Relaxed structures: Al2SiS

In Al2SiS, a fraction x of the Al atoms was replaced by In. Every composition used one cell of 8 atoms with 4 of these sites, and the atoms and the lattice relaxed.

Al2SiS (I-42d), relaxed in mBEEF (VASP):
{"group": "I-42d", "cell": {"a": 5.535, "c": 11.233}, "sites": [["Al", "8d", 0.2461, 0.75, 0.125], ["S", "4b", 0, 0, 0.5], ["Si", "4a", 0, 0, 0]]}

Al3InSi2S2 (C2), relaxed in PBEsol (our DFT code):
{"group": "C2", "cell": {"a": 12.718, "b": 5.579, "c": 5.684, "beta": 115.74}, "sites": [["Al", "2a", 0, 0.3759, 0], ["Al", "4c", 0.2494, 0.3654, 0.7512], ["In", "2b", 0, 0.8992, 0.5], ["S", "4c", 0.1321, 0.6089, 0.8938], ["Si", "4c", 0.1322, 0.1382, 0.3613]]}

Al3InSi2S2 (C2), relaxed in mBEEF (VASP):
{"group": "C2", "cell": {"a": 12.747, "b": 5.596, "c": 5.693, "beta": 115.7}, "sites": [["Al", "2a", 0, 0.3724, 0], ["Al", "4c", 0.2493, 0.367, 0.7489], ["In", "2b", 0, 0.9018, 0.5], ["S", "4c", 0.1329, 0.6074, 0.8975], ["Si", "4c", 0.1322, 0.1385, 0.362]]}

Al3InSi2S2 (C2), relaxed in LDA (CP2K):
{"group": "C2", "cell": {"a": 12.606, "b": 5.536, "c": 5.635, "beta": 115.79}, "sites": [["Al", "2a", 0, 0.3751, 0], ["Al", "4c", 0.2494, 0.3663, 0.7506], ["In", "2b", 0, 0.8976, 0.5], ["S", "4c", 0.1321, 0.6089, 0.8941], ["Si", "4c", 0.1321, 0.1385, 0.3618]]}

AlInSiS (Cc), relaxed in PBEsol (our DFT code):
{"group": "Cc", "cell": {"a": 8.117, "b": 8.14, "c": 7.021, "beta": 124.22}, "sites": [["Al", "4a", 0.4966, 0.1172, 0.7481], ["In", "4a", 0.0067, 0.1096, 0.7515], ["S", "4a", 0.1089, 0.3868, 0.9994], ["Si", "4a", 0.1378, 0.1474, 0.501]]}

AlInSiS (Cc), relaxed in mBEEF (VASP):
{"group": "Cc", "cell": {"a": 8.16, "b": 8.192, "c": 7.038, "beta": 124.21}, "sites": [["Al", "4a", 0.2545, 0.3804, 0.7523], ["In", "4a", 0.2408, 0.109, 0.2476], ["S", "4a", 0.1429, 0.3902, 0.0007], ["Si", "4a", 0.1119, 0.1471, 0.4994]]}

AlInSiS (Cc), relaxed in LDA (CP2K):
{"group": "Cc", "cell": {"a": 8.051, "b": 8.071, "c": 6.962, "beta": 124.28}, "sites": [["Al", "4a", 0.2534, 0.382, 0.7515], ["In", "4a", 0.2437, 0.1106, 0.2488], ["S", "4a", 0.1411, 0.3869, 0.0005], ["Si", "4a", 0.1119, 0.1469, 0.4992]]}

AlIn3Si2S2 (C2), relaxed in PBEsol (our DFT code):
{"group": "C2", "cell": {"a": 13.191, "b": 5.902, "c": 5.761, "beta": 115.29}, "sites": [["Al", "2b", 0, 0.1363, 0.5], ["In", "2a", 0, 0.6412, 0], ["In", "4c", 0.2492, 0.1153, 0.2319], ["S", "4c", 0.1171, 0.3599, 0.3784], ["Si", "4c", 0.1184, 0.886, 0.8448]]}

AlIn3Si2S2 (C2), relaxed in mBEEF (VASP):
{"group": "C2", "cell": {"a": 13.277, "b": 5.94, "c": 5.803, "beta": 115.33}, "sites": [["Al", "2b", 0, 0.1331, 0.5], ["In", "2a", 0, 0.6432, 0], ["In", "4c", 0.2497, 0.1173, 0.2281], ["S", "4c", 0.1161, 0.3576, 0.3804], ["Si", "4c", 0.1181, 0.887, 0.8459]]}

AlIn3Si2S2 (C2), relaxed in LDA (CP2K):
{"group": "C2", "cell": {"a": 13.075, "b": 5.851, "c": 5.717, "beta": 115.33}, "sites": [["Al", "2b", 0, 0.1355, 0.5], ["In", "2a", 0, 0.6404, 0], ["In", "4c", 0.2494, 0.1158, 0.2328], ["S", "4c", 0.1172, 0.3597, 0.3786], ["Si", "4c", 0.1183, 0.8866, 0.8453]]}

In2SiS (I-42d), relaxed in r2SCAN (our DFT code):
{"group": "I-42d", "cell": {"a": 5.965, "c": 12.224}, "sites": [["In", "8d", 0.2372, 0.75, 0.125], ["S", "4b", 0, 0, 0.5], ["Si", "4a", 0, 0, 0]]}

In2SiS (I-42d), relaxed in PBEsol (our DFT code):
{"group": "I-42d", "cell": {"a": 5.936, "c": 12.149}, "sites": [["In", "8d", 0.239, 0.75, 0.125], ["S", "4b", 0, 0, 0.5], ["Si", "4a", 0, 0, 0]]}

In2SiS (I-42d), relaxed in mBEEF (VASP):
{"group": "I-42d", "cell": {"a": 5.99, "c": 12.217}, "sites": [["In", "8d", 0.2348, 0.75, 0.125], ["S", "4b", 0, 0, 0.5], ["Si", "4a", 0, 0, 0]]}

In2SiS (I-42d), relaxed in LDA (CP2K):
{"group": "I-42d", "cell": {"a": 5.889, "c": 12.043}, "sites": [["In", "8d", 0.2393, 0.75, 0.125], ["S", "4b", 0, 0, 0.5], ["Si", "4a", 0, 0, 0]]}
